Crystal record: Ba2SrZr2PbO9 (P-3m1)

Ba2SrZr2PbO9 was built from Ba3Zr2PbO9 (P-3m1) by replacing 33.3% of the Ba by Sr in an ordered pattern.

How was it computed?
Structure relaxed by HSE06 in the program VASP. Relaxed separately: r2SCAN (VASP) and the machine-learned potential MACE-MPA-0.

Computing times, on virtual CPUs of a shared Intel Xeon server
Method | k-points | One run
HSE06 (VASP) | 3×3×2 | 8.1 min on 16 CPUs
r2SCAN (VASP) | 5×5×4 | 4.8 min on 2 CPUs
SCAN (VASP) | 5×5×4 | 3.5 min on 4 CPUs
mBEEF (VASP) | 5×5×4 | 3.2 min on 4 CPUs
DD-r2SCANH (VASP) | 3×3×2 | 7.4 min on 16 CPUs
MACE-MPA-0 | n/a | under 1 s on 1 CPU
One run is the wall time to compute the 15-atom cell from scratch, at fixed geometry with those k-points, plus any analysis of its bands, orbitals and charges, which differs between methods. One run of DD-r2SCANH (VASP) leaves out the run for its permittivity. Semilocal runs correct the energies, forces and stresses of HSE06 (VASP) for a coarse k-mesh, and a single run's time leaves them out.

A machine-learned potential finds that this structure, once disturbed, distorts and gains at least 6 meV per atom. Spin-orbit coupling is left out of the properties listed below, though the crystal holds Pb. The HSE06 k-mesh is coarse, which can put its gap about 0.05 eV off.

Where are the atoms?
data_Ba2SrZr2PbO9
_symmetry_space_group_name_H-M 'P-3m1'
_symmetry_Int_Tables_number 164
_cell_length_a 5.931
_cell_length_b 5.931
_cell_length_c 7.281
_cell_angle_alpha 90
_cell_angle_beta 90
_cell_angle_gamma 120
loop_
_atom_site_label
_atom_site_fract_x
_atom_site_fract_y
_atom_site_fract_z
O1 0 0.5 0
O2 0.3353 0.1677 0.3262
Zr1 0.6667 0.3333 0.1631
Sr1 0 0 0
Ba1 0.3333 0.6667 0.332
Pb1 0 0 0.5

Zr has 6 O at 2.07 to 2.08 Å; Pb has 6 O at 2.14 Å.

What does the calculation predict?
Property | HSE06 | r2SCAN | MACE-MPA-0
Band gap (eV) | 4.67 | 3.41 | n/a
Formation energy (eV/atom) | −2.882 | −3.069 | −2.855
Volume per atom (Å³) | 14.79 | 14.95 | 15.53
Harmonic-mean electron mass (m_e) | n/a | 0.650 | n/a

In HSE06 the gap is indirect; the valence edge is mainly O p; the conduction edge is mainly Pb s and O p.

What is known of its stability?
At 0 K, PBEsol in the program VASP finds a vibration that is very soft or unstable.